Computed properties of Ge2Hf3C3Sn2 (R3m)

Ge2Hf3C3Sn2 was modelled from Ge2Si3C3Sn2 (R3m; itself made from SiC by substitution) by replacing Si by Hf.

We optimised the atoms and lattice with plane-wave LDA, keeping the symmetry.

Computing times, on virtual CPUs of a shared Intel Xeon (Granite Rapids) server
Method | k-points | One run
LDA | 11×11×11 | 2.9 min on 4 CPUs
r2SCAN | 11×11×11 | 5.8 min on 2 CPUs
One run is the wall time to compute the 10-atom cell from scratch, at fixed geometry with those k-points, plus any analysis of its bands, orbitals and charges, which differs between methods.

A machine-learned potential finds that this structure, once disturbed, distorts and gains at least 70 meV per atom. The density of states is a broadened average over interpolated bands, and can be 20% or more from the value at the Fermi level itself. The formation energy's elemental references include diamond-cubic C.

The crystal is trigonal (R3m). Its primitive cell in extended XYZ format, in Å:
10
Lattice="-3.4728 0 0 1.7364 -3.0076 0 1.7364 1.0025 17.6935" pbc="T T T"
C -1.736 -1.003 2.86
C 1.736 -1.003 14.803
C 0 -2.005 17.642
Hf 0 0 3.573
Hf 1.736 -1.003 12.736
Hf 0 -2.005 15.472
Ge 0 0 6.247
Ge 0 -2.005 10.783
Sn -1.736 -1.003 0.677
Sn 0 -2.005 8.098

Property | LDA
Formation energy (eV/atom) | 0.183
Volume per atom (Å³) | 18.48
Density of states at E_F (states/eV per atom) | 0.30

It has no band gap in LDA, and the states at the Fermi level are mainly Hf d and Ge p. The machine-learned potential SevenNet-0 has no result, as it relaxes the crystal to another structure.

In LDA it is unstable against its elements.